Crystal record: Mn2CoCuGe2 (P-6m2)

Mn2CoCuGe2 was modelled from Mn2CoNiGe2 (P-6m2; itself made from MnNiGe by substitution) by replacing Ni by Cu.

We optimised the atoms and lattice with plane-wave PBEsol in GPAW, keeping the symmetry. We then ran PBE (Quantum ESPRESSO) on the result. For comparison we relaxed it with the machine-learned potential MACE-MPA-0.

Computing times, on virtual CPUs of a shared server
Method | k-points | One run
PBEsol (GPAW) | 10×10×7 | 2.3 min on 4 CPUs
PBE (Quantum ESPRESSO) | 10×10×7 | not given
MACE-MPA-0 | n/a | under 1 s on 1 CPU
One run is the wall time to compute the 6-atom cell from scratch, at fixed geometry with those k-points, plus any analysis of its bands, orbitals and charges, which differs between methods.

The density of states is a broadened average over interpolated bands, and can be 20% or more from the value at the Fermi level itself. The formation energy's elemental references include antiferromagnetic fcc Mn. Bulk Mn2CoCuGe2 was computed with parallel spins. At its relaxed geometry under PBEsol, one antiparallel start ends within 15 meV per magnetic atom, so the true order is left open.

The crystal is hexagonal (P-6m2). Its primitive cell in fractional coordinates:
a, b, c = 4.045, 4.045, 5.16 Å; α, β, γ = 90°, 90°, 120°
Mn 0.6667 0.3333 0.2461
Mn 0.6667 0.3333 0.7539
Co 0.3333 0.6667 0
Cu 0 0 0.5
Ge 0.3333 0.6667 0.5
Ge 0 0 0

At 0 K, MACE-MPA-0 finds no imaginary vibration in a supercell of 48 atoms.

Formation energy (eV/atom): PBEsol gives −0.091, MACE-MPA-0 gives −0.128
Spin moment per atom (μB): PBEsol gives 0.87, PBE gives 0.94
Volume per atom (Å³): PBEsol gives 12.18, MACE-MPA-0 gives 13.21
Bulk modulus (GPa): MACE-MPA-0 gives 119
Density of states at E_F (states/eV per atom): PBEsol gives 0.69, PBE gives 0.69

It has no band gap in PBEsol, and the states at the Fermi level are mainly Mn d and Co d.